Relaxed structures: CaPd4In2Sn

The amount of Ge in CaPd4In2Sn was varied, by putting it in place of one Sn atom in cells of 56 and 32 atoms. In each cell the atoms and the lattice relaxed.

CaPd4In2Sn (R-3m), relaxed in r2SCAN+D3(BJ)-ATM:
{"group": "R-3m", "cell": {"a": 4.693, "c": 22.913}, "sites": [["Ca", "3a", 0, 0, 0], ["In", "6c", 0, 0, 0.2547], ["Pd", "6c", 0, 0, 0.1314], ["Pd", "6c", 0, 0, 0.3835], ["Sn", "3b", 0, 0, 0.5]]}

CaPd4In2Sn (R-3m), relaxed in HSEsol:
{"group": "R-3m", "cell": {"a": 4.675, "c": 22.653}, "sites": [["Ca", "3a", 0, 0, 0], ["In", "6c", 0, 0, 0.2542], ["Pd", "6c", 0, 0, 0.1317], ["Pd", "6c", 0, 0, 0.3829], ["Sn", "3b", 0, 0, 0.5]]}

Ge substituting for Sn in CaPd4In2Sn (R-3m), 14.3% Ge, relaxed in r2SCAN:
{"group": "R-3", "cell": {"a": 12.429, "c": 23.101}, "sites": [["Ca", "3b", 0, 0, 0.5], ["Ca", "18f", 0.0461, 0.8131, 0.1658], ["Ge", "3a", 0, 0, 0], ["In", "6c", 0, 0, 0.2457], ["In", "18f", 0.0459, 0.8083, 0.4207], ["In", "18f", 0.047, 0.8062, 0.9108], ["Pd", "6c", 0, 0, 0.1051], ["Pd", "6c", 0, 0, 0.3685], ["Pd", "18f", 0.0399, 0.8145, 0.0341], ["Pd", "18f", 0.045, 0.808, 0.5466], ["Pd", "18f", 0.0467, 0.8075, 0.7782], ["Pd", "18f", 0.0473, 0.8098, 0.2982], ["Sn", "18f", 0.05, 0.8095, 0.663]]}

Ge substituting for Sn in CaPd4In2Sn (R-3m), 14.3% Ge, relaxed in PBEsol:
{"group": "R-3", "cell": {"a": 12.368, "c": 22.75}, "sites": [["Ca", "3a", 0, 0, 0], ["Ca", "18f", 0.0475, 0.2348, 0.6657], ["Ge", "3b", 0, 0, 0.5], ["In", "6c", 0, 0, 0.256], ["In", "18f", 0.0456, 0.2376, 0.9208], ["In", "18f", 0.0472, 0.2406, 0.4107], ["Pd", "6c", 0, 0, 0.132], ["Pd", "6c", 0, 0, 0.3922], ["Pd", "18f", 0.0416, 0.2255, 0.5341], ["Pd", "18f", 0.0448, 0.2366, 0.047], ["Pd", "18f", 0.0474, 0.2394, 0.2817], ["Pd", "18f", 0.0483, 0.2377, 0.7976], ["Sn", "18f", 0.0499, 0.2406, 0.1647]]}

Ge substituting for Sn in CaPd4In2Sn (R-3m), 14.3% Ge, relaxed in r2SCAN+D3(BJ)-ATM:
{"group": "R-3", "cell": {"a": 12.402, "c": 22.88}, "sites": [["Ca", "3b", 0, 0, 0.5], ["Ca", "18f", 0.0471, 0.8128, 0.1657], ["Ge", "3a", 0, 0, 0], ["In", "6c", 0, 0, 0.2447], ["In", "18f", 0.0458, 0.8081, 0.4207], ["In", "18f", 0.0472, 0.8066, 0.9108], ["Pd", "6c", 0, 0, 0.1066], ["Pd", "6c", 0, 0, 0.3682], ["Pd", "18f", 0.0416, 0.8153, 0.0341], ["Pd", "18f", 0.045, 0.8081, 0.547], ["Pd", "18f", 0.0472, 0.8078, 0.7806], ["Pd", "18f", 0.0477, 0.8101, 0.2978], ["Sn", "18f", 0.0497, 0.8093, 0.6642]]}

Ge substituting for Sn in CaPd4In2Sn (R-3m), 14.3% Ge, relaxed in HSE06:
{"group": "R-3", "cell": {"a": 12.484, "c": 22.98}, "sites": [["Ca", "3b", 0, 0, 0.5], ["Ca", "18f", 0.047, 0.8129, 0.1658], ["Ge", "3a", 0, 0, 0], ["In", "6c", 0, 0, 0.2458], ["In", "18f", 0.0461, 0.8083, 0.4204], ["In", "18f", 0.0473, 0.8067, 0.9116], ["Pd", "6c", 0, 0, 0.1059], ["Pd", "6c", 0, 0, 0.3683], ["Pd", "18f", 0.0412, 0.8156, 0.0338], ["Pd", "18f", 0.0453, 0.8081, 0.5475], ["Pd", "18f", 0.0471, 0.8094, 0.2985], ["Pd", "18f", 0.0473, 0.8078, 0.7803], ["Sn", "18f", 0.0495, 0.8093, 0.6644]]}

Ge substituting for Sn in CaPd4In2Sn (R-3m), 14.3% Ge, relaxed in HSEsol:
{"group": "R-3", "cell": {"a": 12.345, "c": 22.668}, "sites": [["Ca", "3b", 0, 0, 0.5], ["Ca", "18f", 0.0474, 0.8128, 0.1657], ["Ge", "3a", 0, 0, 0], ["In", "6c", 0, 0, 0.245], ["In", "18f", 0.046, 0.8082, 0.4205], ["In", "18f", 0.0472, 0.8066, 0.9113], ["Pd", "6c", 0, 0, 0.1067], ["Pd", "6c", 0, 0, 0.3679], ["Pd", "18f", 0.0415, 0.8159, 0.0338], ["Pd", "18f", 0.045, 0.8082, 0.5474], ["Pd", "18f", 0.0475, 0.8097, 0.2983], ["Pd", "18f", 0.0476, 0.8079, 0.7811], ["Sn", "18f", 0.0495, 0.8093, 0.6646]]}

Ge substituting for Sn in CaPd4In2Sn (R-3m), 25% Ge, relaxed in r2SCAN:
{"group": "R-3m", "cell": {"a": 9.389, "c": 23.063}, "sites": [["Ca", "3a", 0, 0, 0], ["Ca", "9e", 0, 0.5, 0], ["Ge", "3b", 0, 0, 0.5], ["In", "6c", 0, 0, 0.2545], ["In", "18h", 0.0015, 0.5007, 0.745], ["Pd", "6c", 0, 0, 0.1318], ["Pd", "6c", 0, 0, 0.3933], ["Pd", "18h", 0.0001, 0.5, 0.3846], ["Pd", "18h", 0.0117, 0.5059, 0.1322], ["Sn", "9d", 0, 0.5, 0.5]]}

Ge substituting for Sn in CaPd4In2Sn (R-3m), 25% Ge, relaxed in PBEsol:
{"group": "R-3m", "cell": {"a": 9.333, "c": 22.772}, "sites": [["Ca", "3b", 0, 0, 0.5], ["Ca", "9d", 0, 0.5, 0.5], ["Ge", "3a", 0, 0, 0], ["In", "6c", 0, 0, 0.2446], ["In", "18h", 0.0014, 0.5007, 0.2449], ["Pd", "6c", 0, 0, 0.1088], ["Pd", "6c", 0, 0, 0.3679], ["Pd", "18h", 0.0002, 0.5001, 0.1168], ["Pd", "18h", 0.012, 0.506, 0.632], ["Sn", "9e", 0, 0.5, 0]]}

Ge substituting for Sn in CaPd4In2Sn (R-3m), 25% Ge, relaxed in r2SCAN+D3(BJ)-ATM:
{"group": "R-3m", "cell": {"a": 9.359, "c": 22.896}, "sites": [["Ca", "3b", 0, 0, 0.5], ["Ca", "9d", 0, 0.5, 0.5], ["Ge", "3a", 0, 0, 0], ["In", "6c", 0, 0, 0.2452], ["In", "18h", 0.0015, 0.5007, 0.2451], ["Pd", "6c", 0, 0, 0.1078], ["Pd", "6c", 0, 0, 0.3681], ["Pd", "18h", 0, 0.5, 0.8837], ["Pd", "18h", 0.0114, 0.5057, 0.632], ["Sn", "9e", 0, 0.5, 0]]}

Ge substituting for Sn in CaPd4In2Sn (R-3m), 25% Ge, relaxed in HSE06:
{"group": "R-3m", "cell": {"a": 9.421, "c": 22.991}, "sites": [["Ca", "3b", 0, 0, 0.5], ["Ca", "9d", 0, 0.5, 0.5], ["Ge", "3a", 0, 0, 0], ["In", "6c", 0, 0, 0.246], ["In", "18h", 0.0015, 0.5007, 0.2457], ["Pd", "6c", 0, 0, 0.1073], ["Pd", "6c", 0, 0, 0.368], ["Pd", "18h", 0.0001, 0.5, 0.116], ["Pd", "18h", 0.0115, 0.5058, 0.6323], ["Sn", "9e", 0, 0.5, 0]]}

Ge substituting for Sn in CaPd4In2Sn (R-3m), 25% Ge, relaxed in HSEsol:
{"group": "R-3m", "cell": {"a": 9.312, "c": 22.698}, "sites": [["Ca", "3b", 0, 0, 0.5], ["Ca", "9d", 0, 0.5, 0.5], ["Ge", "3a", 0, 0, 0], ["In", "6c", 0, 0, 0.2456], ["In", "18h", 0.0015, 0.5008, 0.2456], ["Pd", "6c", 0, 0, 0.1079], ["Pd", "6c", 0, 0, 0.3679], ["Pd", "18h", 0.0002, 0.5001, 0.1164], ["Pd", "18h", 0.0117, 0.5058, 0.6322], ["Sn", "9e", 0, 0.5, 0]]}
